Sn4MgSe2Te3 (R3m)

Sn4MgSe2Te3 was modelled from Pb4CdSe2Te3 (R3m; itself made from PbTe by substitution) by replacing Cd by Mg, then replacing Pb by Sn.

PBEsol: plane-wave DFT, gave the structure
MACE-MPA-0: machine-learned potential, relaxed for itself
r2SCAN: meta-GGA DFT, relaxed for itself

Computing times, on virtual CPUs of a shared AMD EPYC server
Method | k-points | One run
PBEsol | 8×8×8 | 2.5 min on 1 CPU
r2SCAN | 8×8×8 | 75 s on 2 CPUs
HISS | 5×5×5 | 74 s on 8 CPUs
HSE06 | 5×5×5 | 72 s on 8 CPUs
MACE-MPA-0 | n/a | under 1 s on 1 CPU
One run is the wall time to compute the 10-atom cell from scratch, at fixed geometry with those k-points, plus any analysis of its bands, orbitals and charges, which differs between methods.

Spin-orbit coupling is left out of the properties listed below, though the crystal holds Te.

Property | PBEsol | MACE-MPA-0 | r2SCAN
Band gap (eV) | 0.00 | n/a | 0.26
Formation energy (eV/atom) | −0.460 | −0.467 | n/a
Volume per atom (Å³) | 28.11 | 29.69 | 29.56
Bulk modulus (GPa) | n/a | 31 | n/a
Highest TO phonon at Γ (cm⁻¹) | 206 | 189 | 202

It has no band gap in PBEsol.

At 0 K, PBEsol finds no imaginary vibration at the zone centre.

The crystal is trigonal (R3m). Its primitive cell in extended XYZ format, in Å:
10
Lattice="2.1514 3.7264 0 -2.1514 3.7264 0 0 -2.4843 17.533" pbc="T T T"
Se 0 0 0.101
Se 0 4.969 6.692
Mg 0 0 5.404
Te 0 2.484 14.106
Te 0 0 10.323
Te 0 2.484 3.666
Sn 0 0 16.048
Sn 0 4.969 12.27
Sn 0 2.484 8.49
Sn 0 4.969 1.797

Mg has 3 Se at 2.80 and 3 Te at 3.03 Å.